Relaxed structures: HfO2

Films of HfO2 with (001) faces were cut to different thicknesses. Each has the bulk's composition, and bare surfaces. The in-plane lattice was held at the bulk's, and all atoms relaxed.

The (001) surface of HfO2 (P21/c), 5.2 Å film, relaxed in PBE (VASP):
12
Lattice="5.1406 0 0 0 5.1897 0 0 0 18.0125" pbc="T T F"
O 0.499 1.712 6.766
O 3.069 4.307 6.766
Hf 1.75 0.442 7.61
Hf 4.321 3.036 7.61
O 3.231 1.544 8.396
O 0.66 4.139 8.396
O 1.133 1.051 9.617
O 3.703 3.646 9.617
Hf 2.613 2.153 10.403
Hf 0.043 4.748 10.403
O 3.865 0.883 11.246
O 1.295 3.478 11.246

The (001) surface of HfO2 (P21/c), 7.9 Å film, relaxed in PBE (VASP):
18
Lattice="5.1406 0 0 0 5.1897 0 0 0 20.6371" pbc="T T F"
O 0.421 1.607 6.691
O 2.992 4.202 6.691
Hf 1.667 0.342 7.546
Hf 4.238 2.936 7.546
O 3.153 1.439 8.359
O 0.582 4.034 8.359
O 0.948 1.06 9.484
O 3.518 3.655 9.484
Hf 2.406 2.153 10.319
Hf 4.976 4.748 10.319
O 3.864 1.06 11.153
O 1.293 3.655 11.153
O 1.659 1.439 12.278
O 4.23 4.034 12.278
Hf 3.145 0.342 13.091
Hf 0.574 2.936 13.091
O 4.391 1.607 13.946
O 1.82 4.202 13.946

The (001) surface of HfO2 (P21/c), 10.5 Å film, relaxed in PBE (VASP):
24
Lattice="5.1406 0 0 0 5.1897 0 0 0 23.2617" pbc="T T F"
O 0.348 1.724 6.635
O 2.918 4.319 6.636
Hf 1.593 0.46 7.493
Hf 4.163 3.055 7.493
O 3.081 1.554 8.312
O 0.511 4.149 8.312
O 0.867 1.185 9.417
O 3.438 3.779 9.417
Hf 2.334 2.266 10.264
Hf 4.904 4.861 10.264
O 3.781 1.164 11.127
O 1.211 3.76 11.127
O 1.479 1.43 12.134
O 4.05 4.025 12.135
Hf 2.926 0.329 12.998
Hf 0.356 2.924 12.998
O 4.393 1.411 13.845
O 1.823 4.005 13.845
O 2.179 1.041 14.95
O 4.749 3.636 14.95
Hf 3.667 2.135 15.769
Hf 1.097 4.73 15.769
O 4.913 0.871 16.626
O 2.342 3.466 16.626
